Relaxed structures: InB5As6

Hydrostatic pressure was applied to InB5As6. The atoms and the lattice relaxed at each pressure.

InB5As6 (Amm2), at 1.5 GPa, relaxed in rev-vdW-DF2 (VASP):
{"group": "Amm2", "cell": {"a": 6.914, "b": 3.473, "c": 18.843}, "sites": [["As", "2a", 0, 0, 0.1984], ["As", "2a", 0, 0, 0.5547], ["As", "2a", 0, 0, 0.9107], ["As", "2b", 0.5, 0, 0.1128], ["As", "2b", 0.5, 0, 0.447], ["As", "2b", 0.5, 0, 0.7795], ["B", "2a", 0, 0, 0.0097], ["B", "2a", 0, 0, 0.6548], ["B", "2b", 0.5, 0, 0.0029], ["B", "2b", 0.5, 0, 0.3366], ["B", "2b", 0.5, 0, 0.6686], ["In", "2a", 0, 0, 0.3243]]}

InB5As6 (Amm2), at 3 GPa, relaxed in rev-vdW-DF2 (VASP):
{"group": "Amm2", "cell": {"a": 6.704, "b": 3.46, "c": 18.792}, "sites": [["As", "2a", 0, 0, 0.1981], ["As", "2a", 0, 0, 0.5545], ["As", "2a", 0, 0, 0.9105], ["As", "2b", 0.5, 0, 0.113], ["As", "2b", 0.5, 0, 0.4473], ["As", "2b", 0.5, 0, 0.7796], ["B", "2a", 0, 0, 0.0094], ["B", "2a", 0, 0, 0.6546], ["B", "2b", 0.5, 0, 0.0032], ["B", "2b", 0.5, 0, 0.3369], ["B", "2b", 0.5, 0, 0.6688], ["In", "2a", 0, 0, 0.3239]]}

InB5As6 (Amm2), at 6 GPa, relaxed in rev-vdW-DF2 (VASP):
{"group": "Amm2", "cell": {"a": 6.405, "b": 3.438, "c": 18.701}, "sites": [["As", "2a", 0, 0, 0.1979], ["As", "2a", 0, 0, 0.5543], ["As", "2a", 0, 0, 0.9104], ["As", "2b", 0.5, 0, 0.113], ["As", "2b", 0.5, 0, 0.4476], ["As", "2b", 0.5, 0, 0.7798], ["B", "2a", 0, 0, 0.0093], ["B", "2a", 0, 0, 0.6544], ["B", "2b", 0.5, 0, 0.0035], ["B", "2b", 0.5, 0, 0.3373], ["B", "2b", 0.5, 0, 0.669], ["In", "2a", 0, 0, 0.3235]]}
